Relaxed structures: TiZr2TaSe8

Biaxial strain was applied to TiZr2TaSe8 in the (100) plane. Positive strain is tensile. Indices refer to the conventional cell of the ordered crystal (C2/m). On the hexagonal axes of the simpler crystal in which Ti and Ta aren't told apart, (100) is of the type {0001}. The atoms and the rest of the lattice relaxed, so that the only stress is the imposed one.

TiZr2TaSe8 (C2/m), -1.5% biaxial strain in the (100) plane, relaxed in PBE+D3(BJ) (VASP):
{"group": "C2/m", "cell": {"a": 24.96, "b": 3.543, "c": 6.139, "beta": 104.22}, "sites": [["Se", "4i", 0.0646, 0.5, 0.9005], ["Se", "4i", 0.066, 0, 0.3968], ["Se", "4i", 0.18, 0, 0.8472], ["Se", "4i", 0.1802, 0.5, 0.347], ["Ta", "2d", 0, 0.5, 0.5], ["Ti", "2a", 0, 0, 0], ["Zr", "4i", 0.2499, 0.5, 0.7501]]}

TiZr2TaSe8 (C2/m), -0.75% biaxial strain in the (100) plane, relaxed in PBE+D3(BJ) (VASP):
{"group": "C2/m", "cell": {"a": 24.907, "b": 3.57, "c": 6.185, "beta": 104.36}, "sites": [["Se", "4i", 0.0644, 0.5, 0.8999], ["Se", "4i", 0.0657, 0, 0.3969], ["Se", "4i", 0.1803, 0, 0.8476], ["Se", "4i", 0.1805, 0.5, 0.3474], ["Ta", "2d", 0, 0.5, 0.5], ["Ti", "2a", 0, 0, 0], ["Zr", "4i", 0.2499, 0.5, 0.7501]]}

TiZr2TaSe8 (C2/m), +0.75% biaxial strain in the (100) plane, relaxed in PBE+D3(BJ) (VASP):
{"group": "C2/m", "cell": {"a": 24.78, "b": 3.624, "c": 6.279, "beta": 104.64}, "sites": [["Se", "4i", 0.0639, 0.5, 0.8988], ["Se", "4i", 0.0652, 0, 0.397], ["Se", "4i", 0.181, 0, 0.8482], ["Se", "4i", 0.1812, 0.5, 0.348], ["Ta", "2d", 0, 0.5, 0.5], ["Ti", "2a", 0, 0, 0], ["Zr", "4i", 0.2499, 0.5, 0.7501]]}

TiZr2TaSe8 (C2/m), +1.5% biaxial strain in the (100) plane, relaxed in PBE+D3(BJ) (VASP):
{"group": "C2/m", "cell": {"a": 24.716, "b": 3.651, "c": 6.326, "beta": 104.78}, "sites": [["Se", "4i", 0.0636, 0.5, 0.8981], ["Se", "4i", 0.065, 0, 0.3971], ["Se", "4i", 0.1813, 0, 0.8485], ["Se", "4i", 0.1815, 0.5, 0.3483], ["Ta", "2d", 0, 0.5, 0.5], ["Ti", "2a", 0, 0, 0], ["Zr", "4i", 0.2499, 0.5, 0.7501]]}

TiZr2TaSe8 (C2/m), +1.5% biaxial strain in the (100) plane, other dimensions held, relaxed in PBE+D3(BJ) (VASP):
{"group": "C2/m", "cell": {"a": 24.87, "b": 3.651, "c": 6.326, "beta": 104.7}, "sites": [["Se", "4i", 0.0633, 0.5, 0.8978], ["Se", "4i", 0.0646, 0, 0.3969], ["Se", "4i", 0.1817, 0, 0.8488], ["Se", "4i", 0.1818, 0.5, 0.3486], ["Ta", "2d", 0, 0.5, 0.5], ["Ti", "2a", 0, 0, 0], ["Zr", "4i", 0.2499, 0.5, 0.7501]]}
